Monoclinic Sr2Ca2MgCdP4 from first principles

Sr2Ca2MgCdP4 was derived from SrCaMgP2 (Cmc21) by replacing 50% of the Mg by Cd in an ordered pattern.

Method
VASP relaxed the cell in r2SCAN, with PBE PAW potentials (Mg, P, Ca_sv, Sr_sv, Cd), a 450 eV cutoff, Gaussian smearing of 0.02 eV. That geometry also served for the hybrid HSE06 (VASP). A copy was also relaxed with PBEsol (VASP).

Computing times, on virtual CPUs of a shared Intel Xeon server
Method | k-points | One run
r2SCAN (VASP) | 6×4×6 | 4.3 min on 4 CPUs
PBEsol (VASP) | 6×4×6 | 3.9 min on 1 CPU
r2SCAN+rVV10 (VASP) | 6×4×6 | 9.4 min on 2 CPUs
OFR2 (VASP) | 6×4×6 | 3.3 min on 4 CPUs
HSE06 (VASP) | 4×2×4 | 4.5 min on 12 CPUs
DSH (VASP) | 4×2×4 | 5.3 min on 12 CPUs
One run is the wall time to compute the 10-atom cell from scratch, at fixed geometry with those k-points, plus any analysis of its bands, orbitals and charges, which differs between methods. One run of DSH (VASP) leaves out the run for its permittivity.

The formation energy's elemental references include orthorhombic P.

Properties
Property | Method and value
Band gap (eV) | r2SCAN gives 1.49, HSE06 gives 1.83, PBEsol gives 1.00
Formation energy (eV/atom) | r2SCAN gives −1.185, PBEsol gives −1.025
Volume per atom (Å³) | r2SCAN gives 25.02, PBEsol gives 24.21
Bulk modulus (GPa) | r2SCAN gives 49, PBEsol gives 49
Harmonic-mean electron mass (m_e) | r2SCAN gives 0.376, PBEsol gives 0.346
Harmonic-mean hole mass (m_e) | r2SCAN gives 0.46, PBEsol gives 0.38

In r2SCAN the gap is indirect; the valence edge is mainly P p; the conduction edge is mainly Ca d and Sr d.

Stability
At 0 K, PBEsol finds no imaginary vibration at the zone centre.

Structure
Monoclinic, Cm (No. 8), with a = 16.697 Å, b = 4.274 Å, c = 7.012 Å, β = 90.2°
Cd 2a (0.5959, 0, 0.662)
Mg 2a (0.4039, 0, 0.158)
P 2a (0.8314, 0, 0.063), 2a (0.1719, 0, 0.557), 2a (0.5559, 0, 0.035), 2a (0.4410, 0, 0.526)
Ca 2a (0.9696, 0, 0.821), 2a (0.0308, 0, 0.324)
Sr 2a (0.7998, 0, 0.505), 2a (0.1998, 0, 0.002)

Sr has 5 P at 3.04 to 3.22 Å.